Relaxed structures: ZrNi5

The amount of Ag in ZrNi5 was varied, by putting it in place of one Ni atom (16-fold site) in cells of 24 and 6 atoms. In each cell the atoms and the lattice relaxed.

Ag substituting for Ni (16-fold site) in ZrNi5 (F-43m), 5% Ag, spin-polarized, relaxed in PBEsol (VASP):
{"group": "P-43m", "cell": {"a": 6.643}, "sites": [["Ag", "1b", 0.5, 0.5, 0.5], ["Ni", "3d", 0, 0, 0.5], ["Ni", "4e", 0.1259, 0.1259, 0.1259], ["Ni", "12i", 0.1231, 0.3728, 0.3728], ["Zr", "4e", 0.245, 0.245, 0.755]]}

Ag substituting for Ni (16-fold site) in ZrNi5 (F-43m), 20% Ag, spin-polarized, relaxed in PBEsol (VASP):
{"group": "F-43m", "cell": {"a": 6.742}, "sites": [["Ag", "4c", 0.25, 0.25, 0.25], ["Ni", "16e", 0.1245, 0.1245, 0.6245], ["Zr", "4a", 0, 0, 0]]}
